Relaxed structures: FeRh2S4

In FeRh2S4, a fraction x of the Fe atoms was replaced by Ni. Every composition used one cell of 14 atoms with 2 of these sites, and the atoms and the lattice relaxed.

FeRh2S4 (Fd-3m), relaxed in r2SCAN (VASP):
{"group": "Fd-3m", "origin": 2, "cell": {"a": 9.601}, "sites": [["Fe", "8a", 0.125, 0.125, 0.125], ["Rh", "16d", 0, 0, 0.5], ["S", "32e", 0.0016, 0.0016, 0.7484]]}

FeRh2S4 (Fd-3m), relaxed in PBEsol (VASP):
{"group": "Fd-3m", "origin": 2, "cell": {"a": 9.51}, "sites": [["Fe", "8a", 0.125, 0.125, 0.125], ["Rh", "16d", 0, 0, 0.5], ["S", "32e", 0.0014, 0.0014, 0.7486]]}

FeRh2S4 (Fd-3m), relaxed in LDA (GPAW):
{"group": "Fd-3m", "origin": 2, "cell": {"a": 9.454}, "sites": [["Fe", "8a", 0.125, 0.125, 0.125], ["Rh", "16d", 0, 0, 0.5], ["S", "32e", 0.001, 0.001, 0.749]]}

FeRh2S4 (Fd-3m), relaxed in optB88-vdW (SIESTA):
{"group": "Fd-3m", "origin": 2, "cell": {"a": 9.722}, "sites": [["Fe", "8a", 0.125, 0.125, 0.125], ["Rh", "16d", 0, 0, 0.5], ["S", "32e", 0.0013, 0.0013, 0.7487]]}

FeNiRh4S8 (F-43m), relaxed in PBEsol (VASP):
{"group": "F-43m", "cell": {"a": 9.529}, "sites": [["Fe", "4b", 0, 0, 0.5], ["Ni", "4c", 0.25, 0.25, 0.25], ["Rh", "16e", 0.1293, 0.1293, 0.8707], ["S", "16e", 0.1193, 0.1193, 0.1193], ["S", "16e", 0.1247, 0.1247, 0.6247]]}

FeNiRh4S8 (F-43m), relaxed in optB88-vdW (SIESTA):
{"group": "F-43m", "cell": {"a": 9.75}, "sites": [["Fe", "4b", 0, 0, 0.5], ["Ni", "4c", 0.25, 0.25, 0.25], ["Rh", "16e", 0.1269, 0.1269, 0.8731], ["S", "16e", 0.1198, 0.1198, 0.1198], ["S", "16e", 0.1256, 0.1256, 0.6256]]}

NiRh2S4 (Fd-3m), relaxed in r2SCAN (VASP):
{"group": "Fd-3m", "origin": 2, "cell": {"a": 9.664}, "sites": [["Ni", "8a", 0.125, 0.125, 0.125], ["Rh", "16d", 0, 0, 0.5], ["S", "32e", 0.005, 0.005, 0.745]]}

NiRh2S4 (Fd-3m), relaxed in LDA (GPAW):
{"group": "Fd-3m", "origin": 2, "cell": {"a": 9.516}, "sites": [["Ni", "8a", 0.125, 0.125, 0.125], ["Rh", "16d", 0, 0, 0.5], ["S", "32e", 0.0044, 0.0044, 0.7456]]}

NiRh2S4 (Fd-3m), relaxed in optB88-vdW (SIESTA):
{"group": "Fd-3m", "origin": 2, "cell": {"a": 9.789}, "sites": [["Ni", "8a", 0.125, 0.125, 0.125], ["Rh", "16d", 0, 0, 0.5], ["S", "32e", 0.0048, 0.0048, 0.7452]]}
